Relaxed structures: SnGeO4

In SnGeO4, every O atom was replaced by S or Se. Each began in the structure of SnGeO4, and the atoms and the lattice relaxed within its symmetry.

SnGeO4 (Cmmm), relaxed in LAK (VASP):
{"group": "Cmmm", "cell": {"a": 6.466, "b": 6.585, "c": 3.067}, "sites": [["Ge", "2a", 0, 0, 0], ["O", "4g", 0.2068, 0.5, 0], ["O", "4j", 0, 0.1835, 0.5], ["Sn", "2c", 0, 0.5, 0.5]]}

SnGeS4 (Cmmm), unstable to distortion according to a learned potential, relaxed in r2SCAN (VASP):
{"group": "Cmmm", "cell": {"a": 8.461, "b": 8.481, "c": 3.624}, "sites": [["Ge", "2a", 0, 0, 0], ["S", "4g", 0.2001, 0.5, 0], ["S", "4j", 0, 0.1829, 0.5], ["Sn", "2c", 0, 0.5, 0.5]]}

SnGeS4 (Cmmm), unstable to distortion according to a learned potential, relaxed in LAK (VASP):
{"group": "Cmmm", "cell": {"a": 8.611, "b": 8.621, "c": 3.614}, "sites": [["Ge", "2a", 0, 0, 0], ["S", "4g", 0.1966, 0.5, 0], ["S", "4j", 0, 0.1806, 0.5], ["Sn", "2c", 0, 0.5, 0.5]]}

SnGeSe4 (Cmmm), unstable to distortion according to a learned potential, relaxed in r2SCAN (VASP):
{"group": "Cmmm", "cell": {"a": 8.931, "b": 8.965, "c": 3.865}, "sites": [["Ge", "2a", 0, 0, 0], ["Se", "4h", 0.1854, 0, 0.5], ["Se", "4i", 0, 0.2991, 0], ["Sn", "2c", 0, 0.5, 0.5]]}

SnGeSe4 (Cmmm), unstable to distortion according to a learned potential, relaxed in PBE (VASP):
{"group": "Cmmm", "cell": {"a": 9.01, "b": 9.066, "c": 3.93}, "sites": [["Ge", "2a", 0, 0, 0], ["Se", "4h", 0.1855, 0, 0.5], ["Se", "4i", 0, 0.2986, 0], ["Sn", "2c", 0, 0.5, 0.5]]}

SnGeSe4 (Cmmm), unstable to distortion according to a learned potential, relaxed in LAK (VASP):
{"group": "Cmmm", "cell": {"a": 9.161, "b": 9.201, "c": 3.858}, "sites": [["Ge", "2a", 0, 0, 0], ["Se", "4h", 0.1827, 0, 0.5], ["Se", "4i", 0, 0.3035, 0], ["Sn", "2c", 0, 0.5, 0.5]]}
